Hg4SeS3 (Cmmm)

Hg4SeS3 was built from Pb4SeTe3 (Cmmm) by replacing Te by S, then replacing Pb by Hg.

Method
We optimised the atoms and lattice with plane-wave r2SCAN in VASP, keeping the symmetry. For comparison we relaxed it with PBEsol (VASP) and the machine-learned potential SevenNet-0.

Computing times, on virtual CPUs of a shared Intel Xeon server
Method | k-points | One run
r2SCAN (VASP) | 6×6×9 | not given
r2SCAN (GPAW) | 6×6×9 | 3.4 min on 8 CPUs
PBEsol (VASP) | 6×6×9 | not given
mTASK (VASP) | 6×6×9 | not given
HSE06 (VASP) | 3×3×5 | not given
SevenNet-0 | n/a | under 1 s on 1 CPU
One run is the wall time to compute the 8-atom cell from scratch, at fixed geometry with those k-points, plus any analysis of its bands, orbitals and charges, which differs between methods.

A machine-learned potential finds that this structure, once disturbed, distorts and gains at least 126 meV per atom. The formation energy's elemental references include the S8 molecule. The density of states is a broadened average over interpolated bands, and can be 20% or more from the value at the Fermi level itself.

Properties
Method | Formation energy (eV/atom) | Volume per atom (Å³) | Density of states at E_F (states/eV per atom)
r2SCAN | −0.052 | 21.80 | 0.44
PBEsol | −0.060 | 21.04 | 0.46
SevenNet-0 | 0.028 | 22.52 | n/a

It has no band gap in r2SCAN, and the states at the Fermi level are mainly S p and Hg d. In GPAW, r2SCAN gives a formation energy of −0.120 eV/atom.

Stability
At 0 K, SevenNet-0 finds it unstable, with imaginary vibration at the zone centre (down to 152i cm⁻¹).

Structure
data_Hg4SeS3
_symmetry_space_group_name_H-M 'Cmmm'
_symmetry_Int_Tables_number 65
_cell_length_a 7.901
_cell_length_b 11.172
_cell_length_c 3.952
_cell_angle_alpha 90
_cell_angle_beta 90
_cell_angle_gamma 90
loop_
_atom_site_label
_atom_site_fract_x
_atom_site_fract_y
_atom_site_fract_z
Se1 0 0 0.5
S1 0 0.5 0.5
S2 0.25 0.25 0
Hg1 0.2562 0 0
Hg2 0 0.253 0.5